Relaxed structures: Sc2AgZn

In Sc2AgZn, a fraction x of the Zn atoms was replaced by Cd. Every composition used one cell of 16 atoms with 4 of these sites, and the atoms and the lattice relaxed.

Sc2AgZn (Pmma), relaxed in PBEsol (VASP):
{"group": "Pmma", "cell": {"a": 4.717, "b": 3.347, "c": 9.472}, "sites": [["Ag", "2f", 0.25, 0.5, 0.3797], ["Sc", "2e", 0.25, 0, 0.1226], ["Sc", "2e", 0.25, 0, 0.6326], ["Zn", "2f", 0.25, 0.5, 0.8828]]}

Sc8Ag4Zn3Cd (Fmm2), relaxed in PBEsol (VASP):
{"group": "Fmm2", "cell": {"a": 6.755, "b": 9.52, "c": 19.015}, "sites": [["Ag", "4a", 0, 0, 0.315], ["Ag", "4a", 0, 0, 0.8089], ["Ag", "8c", 0, 0.2451, 0.4379], ["Cd", "4a", 0, 0, 0.5645], ["Sc", "8b", 0.25, 0.25, 0.0647], ["Sc", "8b", 0.25, 0.25, 0.3099], ["Sc", "8d", 0.2402, 0, 0.1882], ["Sc", "8d", 0.2414, 0, 0.9371], ["Zn", "4a", 0, 0, 0.0638], ["Zn", "8c", 0, 0.2449, 0.6861]]}

Sc4Ag2ZnCd (C2/m), relaxed in PBEsol (VASP):
{"group": "C2/m", "cell": {"a": 9.584, "b": 6.811, "c": 10.69, "beta": 116.61}, "sites": [["Ag", "4i", 0.0593, 0.5, 0.3801], ["Ag", "4i", 0.063, 0, 0.3683], ["Cd", "4i", 0.1822, 0, 0.121], ["Sc", "8j", 0.06, 0.2601, 0.873], ["Sc", "8j", 0.1874, 0.2415, 0.6244], ["Zn", "4i", 0.1934, 0.5, 0.1227]]}

Sc8Ag4ZnCd3 (Fmm2), relaxed in PBEsol (VASP):
{"group": "Fmm2", "cell": {"a": 6.829, "b": 9.669, "c": 19.277}, "sites": [["Ag", "4a", 0, 0, 0.19], ["Ag", "4a", 0, 0, 0.6842], ["Ag", "8c", 0, 0.2449, 0.5628], ["Cd", "4a", 0, 0, 0.435], ["Cd", "8c", 0, 0.2448, 0.3148], ["Sc", "8b", 0.25, 0.25, 0.1848], ["Sc", "8b", 0.25, 0.25, 0.4419], ["Sc", "8d", 0.2399, 0, 0.8108], ["Sc", "8d", 0.2416, 0, 0.0625], ["Zn", "4a", 0, 0, 0.9358]]}

Sc2AgCd (Pmma), relaxed in r2SCAN (VASP):
{"group": "Pmma", "cell": {"a": 4.93, "b": 3.446, "c": 9.847}, "sites": [["Ag", "2f", 0.25, 0.5, 0.3818], ["Cd", "2f", 0.25, 0.5, 0.885], ["Sc", "2e", 0.25, 0, 0.1386], ["Sc", "2e", 0.25, 0, 0.622]]}

Sc2AgCd (Pmma), relaxed in PBEsol (VASP):
{"group": "Pmma", "cell": {"a": 4.875, "b": 3.393, "c": 9.788}, "sites": [["Ag", "2f", 0.25, 0.5, 0.3856], ["Cd", "2f", 0.25, 0.5, 0.8889], ["Sc", "2e", 0.25, 0, 0.1412], ["Sc", "2e", 0.25, 0, 0.6242]]}
